Hg2SnGeSb3P (P1)

This crystal was modelled from Hg2SnGeAs4 (I-4) by replacing 25% of the As by P in an ordered pattern, then replacing As by Sb.

We optimised the atoms and lattice with plane-wave r2SCAN in VASP. For comparison we relaxed it with the machine-learned potential PET-MAD-S 1.6.

Computing times, on virtual CPUs of a shared Intel Xeon server
Method | k-points | One run
r2SCAN (VASP) | 7×7×8 | 5.8 min on 16 CPUs
PET-MAD-S 1.6 | n/a | under 1 s on 1 CPU
One run is the wall time to compute the 8-atom cell from scratch, at fixed geometry with those k-points, plus any analysis of its bands, orbitals and charges, which differs between methods.

The formation energy's elemental references include orthorhombic P. The density of states is a broadened average over interpolated bands, and can be 20% or more from the value at the Fermi level itself.

Method | Formation energy (eV/atom) | Volume per atom (Å³) | Bulk modulus (GPa) | Density of states at E_F (states/eV per atom)
r2SCAN | 0.053 | 30.63 | n/a | 0.03
PET-MAD-S 1.6 | 0.059 | 30.68 | 47 | n/a

It has no band gap in r2SCAN.

At 0 K, PET-MAD-S 1.6 finds no imaginary vibration in a supercell of 64 atoms. In r2SCAN it is unstable against its elements.

The crystal is triclinic, P1 (No. 1), with a = 6.286 Å, b = 6.325 Å, c = 7.545 Å, α = 114.6°, β = 113.5°, γ = 90.2°. Its sites are Ge (0.257, 0.761, 0.486); P (0.369, 0.860, 0.260); Sb (0.617, 0.644, 0.741), (0.892, 0.389, 0.259), (0.122, 0.112, 0.737); Sn (0.491, 0.519, 0.008); Hg (0.040, 0.990, 0.022), (0.713, 0.224, 0.487).